Relaxed structures: SnO2

In SnO2, every Sn atom was replaced by C, Ti or Ge. Each began in the structure of SnO2, and the atoms and the lattice relaxed within its symmetry.

TiO2 (P6222), held on the lattice of SnO2, relaxed in PBE (VASP):
{"group": "P6_222", "cell": {"a": 6.033, "c": 6.648}, "sites": [["O", "6j", 0.2242, 0.4483, 0.5], ["Ti", "3c", 0, 0.5, "2/3"]]}
